Crystal record: La3Al3Ga2SnO14 (P321)

La3Al3Ga2SnO14 was modelled from La3Ga5SnO14 (P321) by replacing 60% of the Ga by Al in an ordered pattern.

The geometry is from HSE06 (VASP, 520 eV cutoff) under symmetry constraints. Values from r2SCAN (VASP) and the machine-learned potential MACE-MPA-0 follow a separate relaxation.

Computing times, on virtual CPUs of a shared AMD EPYC server
Method | k-points | One run
HSE06 (VASP) | 2×2×3 | 21 min on 16 CPUs
r2SCAN (VASP) | 3×3×4 | 3.6 min on 6 CPUs
SCAN (VASP) | 3×3×4 | 8.3 min on 2 CPUs
r2SCANh (VASP) | 2×2×2 | 5.7 min on 16 CPUs
G0W0@r2SCAN (VASP) | 2×2×3 | 21 min on 16 CPUs
MACE-MPA-0 | n/a | 1.1 s on 1 CPU
One run is the wall time to compute the 23-atom cell from scratch, at fixed geometry with those k-points, plus any analysis of its bands, orbitals and charges, which differs between methods. Semilocal runs correct the energies, forces and stresses of HSE06 (VASP) for a coarse k-mesh, and a single run's time leaves them out.

The HSE06 k-mesh is coarse, which can put its gap about 0.05 eV off.

Property | Method and value
Band gap (eV) | HSE06 gives 5.54, r2SCAN gives 4.39
Formation energy (eV/atom) | HSE06 gives −2.931, r2SCAN gives −3.080, MACE-MPA-0 gives −2.936
Volume per atom (Å³) | HSE06 gives 12.88, r2SCAN gives 12.94, MACE-MPA-0 gives 13.21
Bulk modulus (GPa) | MACE-MPA-0 gives 126
Harmonic-mean electron mass (m_e) | r2SCAN gives 0.488
Harmonic-mean hole mass (m_e) | r2SCAN gives 3.09

In HSE06 the gap is indirect. LDA in the program GPAW has no result, as it didn't converge within the allowed steps.

At 0 K, MACE-MPA-0 finds no imaginary vibration in a supercell of 46 atoms. Its HSE06 energy of mixing from La3Ga5SnO14 and La3Al5SnO14 in the P321 structure is +7 meV/atom.

{"space_group": "P321 (No. 150)", "abc_angstrom": [8.202, 8.202, 5.086], "angles": [90, 90, 120], "sites": [["O", "2d", 0.6667, 0.3333, 0.1733], ["O", "6g", 0.2276, 0.0887, 0.2476], ["O", "6g", 0.3099, 0.4543, 0.3124], ["Ga", "2d", 0.3333, 0.6667, 0.4717], ["Al", "3f", 0, 0.7528, 0.5], ["Sn", "1a", 0, 0, 0], ["La", "3e", 0, 0.4251, 0]]}